Relaxed structures: CdS

In CdS, a fraction x of the Cd atoms was replaced by Mg. Every composition used one cell of 8 atoms with 4 of these sites, and the atoms and the lattice relaxed.

CdS (F-43m), relaxed in HSE06 (our DFT code):
{"group": "F-43m", "cell": {"a": 5.886}, "sites": [["Cd", "4a", 0, 0, 0], ["S", "4c", 0.25, 0.25, 0.25]]}

CdS (F-43m), relaxed in rVV10 (Quantum ESPRESSO):
{"group": "F-43m", "cell": {"a": 5.926}, "sites": [["Cd", "4a", 0, 0, 0], ["S", "4c", 0.25, 0.25, 0.25]]}

CdS (F-43m), relaxed in SCAN (GPAW):
{"group": "F-43m", "cell": {"a": 5.856}, "sites": [["Cd", "4a", 0, 0, 0], ["S", "4c", 0.25, 0.25, 0.25]]}

CdS (F-43m), relaxed in TM (VASP):
{"group": "F-43m", "cell": {"a": 5.863}, "sites": [["Cd", "4a", 0, 0, 0], ["S", "4c", 0.25, 0.25, 0.25]]}

CdS (F-43m), relaxed in PBEsol0 (VASP):
{"group": "F-43m", "cell": {"a": 5.819}, "sites": [["Cd", "4a", 0, 0, 0], ["S", "4c", 0.25, 0.25, 0.25]]}

CdS (F-43m), relaxed in PBEsol+D3(BJ) (SIESTA):
{"group": "F-43m", "cell": {"a": 5.799}, "sites": [["Cd", "4a", 0, 0, 0], ["S", "4c", 0.25, 0.25, 0.25]]}

MgCd3S4 (P-43m), relaxed in HSE06 (our DFT code):
{"group": "P-43m", "cell": {"a": 5.829}, "sites": [["Cd", "3c", 0, 0.5, 0.5], ["Mg", "1a", 0, 0, 0], ["S", "4e", 0.2436, 0.2436, 0.2436]]}

MgCd3S4 (P-43m), relaxed in PBEsol (VASP):
{"group": "P-43m", "cell": {"a": 5.785}, "sites": [["Cd", "3c", 0, 0.5, 0.5], ["Mg", "1a", 0, 0, 0], ["S", "4e", 0.2444, 0.2444, 0.2444]]}

MgCd3S4 (P-43m), relaxed in SCAN (GPAW):
{"group": "P-43m", "cell": {"a": 5.804}, "sites": [["Cd", "3c", 0, 0.5, 0.5], ["Mg", "1a", 0, 0, 0], ["S", "4e", 0.2439, 0.2439, 0.2439]]}

MgCd3S4 (P-43m), relaxed in TM (VASP):
{"group": "P-43m", "cell": {"a": 5.803}, "sites": [["Cd", "3c", 0, 0.5, 0.5], ["Mg", "1a", 0, 0, 0], ["S", "4e", 0.2426, 0.2426, 0.2426]]}

MgCd3S4 (P-43m), relaxed in PBEsol0 (VASP):
{"group": "P-43m", "cell": {"a": 5.769}, "sites": [["Cd", "3c", 0, 0.5, 0.5], ["Mg", "1a", 0, 0, 0], ["S", "4e", 0.2441, 0.2441, 0.2441]]}

MgCd3S4 (P-43m), relaxed in PBEsol+D3(BJ) (SIESTA):
{"group": "P-43m", "cell": {"a": 5.758}, "sites": [["Cd", "3c", 0, 0.5, 0.5], ["Mg", "1a", 0, 0, 0], ["S", "4e", 0.2447, 0.2447, 0.2447]]}

MgCdS2 (P-4m2), relaxed in HSE06 (our DFT code):
{"group": "P-4m2", "cell": {"a": 4.09, "c": 5.747}, "sites": [["Cd", "1c", 0.5, 0.5, 0.5], ["Mg", "1a", 0, 0, 0], ["S", "2g", 0, 0.5, 0.7631]]}

MgCdS2 (P-4m2), relaxed in rVV10 (Quantum ESPRESSO):
{"group": "P-4m2", "cell": {"a": 4.115, "c": 5.771}, "sites": [["Cd", "1c", 0.5, 0.5, 0.5], ["Mg", "1a", 0, 0, 0], ["S", "2g", 0, 0.5, 0.7655]]}

MgCdS2 (P-4m2), relaxed in SCAN (GPAW):
{"group": "P-4m2", "cell": {"a": 4.078, "c": 5.72}, "sites": [["Cd", "1c", 0.5, 0.5, 0.5], ["Mg", "1a", 0, 0, 0], ["S", "2g", 0, 0.5, 0.7629]]}

MgCdS2 (P-4m2), relaxed in TM (VASP):
{"group": "P-4m2", "cell": {"a": 4.073, "c": 5.713}, "sites": [["Cd", "1c", 0.5, 0.5, 0.5], ["Mg", "1a", 0, 0, 0], ["S", "2g", 0, 0.5, 0.7651]]}

MgCdS2 (P-4m2), relaxed in PBEsol0 (VASP):
{"group": "P-4m2", "cell": {"a": 4.057, "c": 5.683}, "sites": [["Cd", "1c", 0.5, 0.5, 0.5], ["Mg", "1a", 0, 0, 0], ["S", "2g", 0, 0.5, 0.7623]]}

MgCdS2 (P-4m2), relaxed in PBEsol+D3(BJ) (SIESTA):
{"group": "P-4m2", "cell": {"a": 4.064, "c": 5.658}, "sites": [["Cd", "1c", 0.5, 0.5, 0.5], ["Mg", "1a", 0, 0, 0], ["S", "2g", 0, 0.5, 0.7612]]}

Mg3CdS4 (P-43m), relaxed in HSE06 (our DFT code):
{"group": "P-43m", "cell": {"a": 5.717}, "sites": [["Cd", "1b", 0.5, 0.5, 0.5], ["Mg", "3d", 0, 0, 0.5], ["S", "4e", 0.2434, 0.2434, 0.7566]]}

Mg3CdS4 (P-43m), relaxed in SCAN (GPAW):
{"group": "P-43m", "cell": {"a": 5.702}, "sites": [["Cd", "1b", 0.5, 0.5, 0.5], ["Mg", "3d", 0, 0, 0.5], ["S", "4e", 0.2435, 0.2435, 0.7565]]}

Mg3CdS4 (P-43m), relaxed in TM (VASP):
{"group": "P-43m", "cell": {"a": 5.688}, "sites": [["Cd", "1b", 0.5, 0.5, 0.5], ["Mg", "3d", 0, 0, 0.5], ["S", "4e", 0.2425, 0.2425, 0.7575]]}

Mg3CdS4 (P-43m), relaxed in PBEsol0 (VASP):
{"group": "P-43m", "cell": {"a": 5.671}, "sites": [["Cd", "1b", 0.5, 0.5, 0.5], ["Mg", "3d", 0, 0, 0.5], ["S", "4e", 0.2438, 0.2438, 0.7562]]}

Mg3CdS4 (P-43m), relaxed in PBEsol+D3(BJ) (SIESTA):
{"group": "P-43m", "cell": {"a": 5.681}, "sites": [["Cd", "1b", 0.5, 0.5, 0.5], ["Mg", "3d", 0, 0, 0.5], ["S", "4e", 0.2444, 0.2444, 0.7556]]}

MgS (F-43m), relaxed in HSE06 (our DFT code):
{"group": "F-43m", "cell": {"a": 5.663}, "sites": [["Mg", "4a", 0, 0, 0], ["S", "4c", 0.25, 0.25, 0.25]]}

MgS (F-43m), relaxed in rVV10 (Quantum ESPRESSO):
{"group": "F-43m", "cell": {"a": 5.686}, "sites": [["Mg", "4a", 0, 0, 0], ["S", "4c", 0.25, 0.25, 0.25]]}

MgS (F-43m), relaxed in SCAN (GPAW):
{"group": "F-43m", "cell": {"a": 5.654}, "sites": [["Mg", "4a", 0, 0, 0], ["S", "4c", 0.25, 0.25, 0.25]]}

MgS (F-43m), relaxed in TM (VASP):
{"group": "F-43m", "cell": {"a": 5.634}, "sites": [["Mg", "4a", 0, 0, 0], ["S", "4c", 0.25, 0.25, 0.25]]}

MgS (F-43m), relaxed in PBEsol0 (VASP):
{"group": "F-43m", "cell": {"a": 5.625}, "sites": [["Mg", "4a", 0, 0, 0], ["S", "4c", 0.25, 0.25, 0.25]]}

MgS (F-43m), relaxed in PBEsol+D3(BJ) (SIESTA):
{"group": "F-43m", "cell": {"a": 5.647}, "sites": [["Mg", "4a", 0, 0, 0], ["S", "4c", 0.25, 0.25, 0.25]]}
